Relaxed structures: LaInF6

Biaxial strain was applied to LaInF6 in the (001) plane. Positive strain is tensile. The atoms and the rest of the lattice relaxed, so that the only stress is the imposed one.

LaInF6 (Fm-3m), relaxed in WC (Quantum ESPRESSO):
{"group": "Fm-3m", "cell": {"a": 8.785}, "sites": [["F", "24e", 0, 0, 0.2636], ["In", "4b", 0, 0, 0.5], ["La", "4a", 0, 0, 0]]}

LaInF6 (Fm-3m), relaxed in vdW-DF3-opt1 (Quantum ESPRESSO):
{"group": "Fm-3m", "cell": {"a": 8.796}, "sites": [["F", "24e", 0, 0, 0.2631], ["In", "4b", 0, 0, 0.5], ["La", "4a", 0, 0, 0]]}

LaInF6 (Fm-3m), relaxed in r2SCAN+D4 (our DFT code):
{"group": "Fm-3m", "cell": {"a": 8.802}, "sites": [["F", "24e", 0, 0, 0.2644], ["In", "4b", 0, 0, 0.5], ["La", "4a", 0, 0, 0]]}

LaInF6 (Fm-3m), -1% biaxial strain in the (001) plane, relaxed in r2SCAN (our DFT code):
{"group": "I4/mmm", "cell": {"a": 6.17, "c": 8.83}, "sites": [["F", "4e", 0, 0, 0.2645], ["F", "8h", 0.2358, 0.2358, 0.5], ["In", "2b", 0, 0, 0.5], ["La", "2a", 0, 0, 0]]}

LaInF6 (Fm-3m), -1% biaxial strain in the (001) plane, relaxed in PBEsol (our DFT code):
{"group": "I4/mmm", "cell": {"a": 6.148, "c": 8.799}, "sites": [["F", "4e", 0, 0, 0.2632], ["F", "8h", 0.237, 0.237, 0.5], ["In", "2b", 0, 0, 0.5], ["La", "2a", 0, 0, 0]]}

LaInF6 (Fm-3m), -1% biaxial strain in the (001) plane, relaxed in WC (Quantum ESPRESSO):
{"group": "I4/mmm", "cell": {"a": 6.15, "c": 8.802}, "sites": [["F", "4e", 0, 0, 0.2636], ["F", "8h", 0.2366, 0.2366, 0.5], ["In", "2b", 0, 0, 0.5], ["La", "2a", 0, 0, 0]]}

LaInF6 (Fm-3m), -1% biaxial strain in the (001) plane, relaxed in vdW-DF3-opt1 (Quantum ESPRESSO):
{"group": "I4/mmm", "cell": {"a": 6.157, "c": 8.812}, "sites": [["F", "4e", 0, 0, 0.2632], ["F", "8h", 0.2371, 0.2371, 0.5], ["In", "2b", 0, 0, 0.5], ["La", "2a", 0, 0, 0]]}

LaInF6 (Fm-3m), -1% biaxial strain in the (001) plane, relaxed in HSE06 (our DFT code):
{"group": "I4/mmm", "cell": {"a": 6.169, "c": 8.83}, "sites": [["F", "4e", 0, 0, 0.2643], ["F", "8h", 0.236, 0.236, 0.5], ["In", "2b", 0, 0, 0.5], ["La", "2a", 0, 0, 0]]}

LaInF6 (Fm-3m), +1% biaxial strain in the (001) plane, relaxed in r2SCAN (our DFT code):
{"group": "I4/mmm", "cell": {"a": 6.295, "c": 8.797}, "sites": [["F", "4e", 0, 0, 0.2643], ["F", "8h", 0.2352, 0.2352, 0.5], ["In", "2b", 0, 0, 0.5], ["La", "2a", 0, 0, 0]]}

LaInF6 (Fm-3m), +1% biaxial strain in the (001) plane, relaxed in PBEsol (our DFT code):
{"group": "I4/mmm", "cell": {"a": 6.272, "c": 8.767}, "sites": [["F", "4e", 0, 0, 0.2631], ["F", "8h", 0.2366, 0.2366, 0.5], ["In", "2b", 0, 0, 0.5], ["La", "2a", 0, 0, 0]]}

LaInF6 (Fm-3m), +1% biaxial strain in the (001) plane, relaxed in WC (Quantum ESPRESSO):
{"group": "I4/mmm", "cell": {"a": 6.274, "c": 8.769}, "sites": [["F", "4e", 0, 0, 0.2635], ["F", "8h", 0.2362, 0.2362, 0.5], ["In", "2b", 0, 0, 0.5], ["La", "2a", 0, 0, 0]]}

LaInF6 (Fm-3m), +1% biaxial strain in the (001) plane, relaxed in vdW-DF3-opt1 (Quantum ESPRESSO):
{"group": "I4/mmm", "cell": {"a": 6.282, "c": 8.78}, "sites": [["F", "4e", 0, 0, 0.263], ["F", "8h", 0.2367, 0.2367, 0.5], ["In", "2b", 0, 0, 0.5], ["La", "2a", 0, 0, 0]]}

LaInF6 (Fm-3m), +1% biaxial strain in the (001) plane, relaxed in HSE06 (our DFT code):
{"group": "I4/mmm", "cell": {"a": 6.294, "c": 8.796}, "sites": [["F", "4e", 0, 0, 0.2641], ["F", "8h", 0.2355, 0.2355, 0.5], ["In", "2b", 0, 0, 0.5], ["La", "2a", 0, 0, 0]]}

LaInF6 (Fm-3m), +2% biaxial strain in the (001) plane, relaxed in r2SCAN (our DFT code):
{"group": "I4/mmm", "cell": {"a": 6.357, "c": 8.782}, "sites": [["F", "4e", 0, 0, 0.2642], ["F", "8h", 0.2349, 0.2349, 0.5], ["In", "2b", 0, 0, 0.5], ["La", "2a", 0, 0, 0]]}

LaInF6 (Fm-3m), +2% biaxial strain in the (001) plane, relaxed in PBEsol (our DFT code):
{"group": "I4/mmm", "cell": {"a": 6.334, "c": 8.751}, "sites": [["F", "4e", 0, 0, 0.263], ["F", "8h", 0.2363, 0.2363, 0.5], ["In", "2b", 0, 0, 0.5], ["La", "2a", 0, 0, 0]]}

LaInF6 (Fm-3m), +2% biaxial strain in the (001) plane, relaxed in WC (Quantum ESPRESSO):
{"group": "I4/mmm", "cell": {"a": 6.336, "c": 8.754}, "sites": [["F", "4e", 0, 0, 0.2635], ["F", "8h", 0.2359, 0.2359, 0.5], ["In", "2b", 0, 0, 0.5], ["La", "2a", 0, 0, 0]]}

LaInF6 (Fm-3m), +2% biaxial strain in the (001) plane, relaxed in vdW-DF3-opt1 (Quantum ESPRESSO):
{"group": "I4/mmm", "cell": {"a": 6.344, "c": 8.765}, "sites": [["F", "4e", 0, 0, 0.2629], ["F", "8h", 0.2364, 0.2364, 0.5], ["In", "2b", 0, 0, 0.5], ["La", "2a", 0, 0, 0]]}

LaInF6 (Fm-3m), +2% biaxial strain in the (001) plane, relaxed in r2SCAN+D4 (our DFT code):
{"group": "I4/mmm", "cell": {"a": 6.349, "c": 8.771}, "sites": [["F", "4e", 0, 0, 0.2642], ["F", "8h", 0.2349, 0.2349, 0.5], ["In", "2b", 0, 0, 0.5], ["La", "2a", 0, 0, 0]]}

LaInF6 (Fm-3m), +2% biaxial strain in the (001) plane, relaxed in HSE06 (our DFT code):
{"group": "I4/mmm", "cell": {"a": 6.356, "c": 8.78}, "sites": [["F", "4e", 0, 0, 0.264], ["F", "8h", 0.2351, 0.2351, 0.5], ["In", "2b", 0, 0, 0.5], ["La", "2a", 0, 0, 0]]}

LaInF6 (Fm-3m), +2% biaxial strain in the (001) plane, other dimensions held, relaxed in r2SCAN (our DFT code):
{"group": "I4/mmm", "cell": {"a": 6.357, "c": 8.814}, "sites": [["F", "4e", 0, 0, 0.2643], ["F", "8h", 0.2349, 0.2349, 0.5], ["In", "2b", 0, 0, 0.5], ["La", "2a", 0, 0, 0]]}

LaInF6 (Fm-3m), +2% biaxial strain in the (001) plane, other dimensions held, relaxed in PBEsol (our DFT code):
{"group": "I4/mmm", "cell": {"a": 6.334, "c": 8.783}, "sites": [["F", "4e", 0, 0, 0.263], ["F", "8h", 0.2363, 0.2363, 0.5], ["In", "2b", 0, 0, 0.5], ["La", "2a", 0, 0, 0]]}

LaInF6 (Fm-3m), +2% biaxial strain in the (001) plane, other dimensions held, relaxed in WC (Quantum ESPRESSO):
{"group": "I4/mmm", "cell": {"a": 6.336, "c": 8.785}, "sites": [["F", "4e", 0, 0, 0.2635], ["F", "8h", 0.2359, 0.2359, 0.5], ["In", "2b", 0, 0, 0.5], ["La", "2a", 0, 0, 0]]}

LaInF6 (Fm-3m), +2% biaxial strain in the (001) plane, other dimensions held, relaxed in vdW-DF3-opt1 (Quantum ESPRESSO):
{"group": "I4/mmm", "cell": {"a": 6.344, "c": 8.796}, "sites": [["F", "4e", 0, 0, 0.263], ["F", "8h", 0.2364, 0.2364, 0.5], ["In", "2b", 0, 0, 0.5], ["La", "2a", 0, 0, 0]]}

LaInF6 (Fm-3m), +2% biaxial strain in the (001) plane, other dimensions held, relaxed in HSE06 (our DFT code):
{"group": "I4/mmm", "cell": {"a": 6.356, "c": 8.813}, "sites": [["F", "4e", 0, 0, 0.2641], ["F", "8h", 0.2351, 0.2351, 0.5], ["In", "2b", 0, 0, 0.5], ["La", "2a", 0, 0, 0]]}
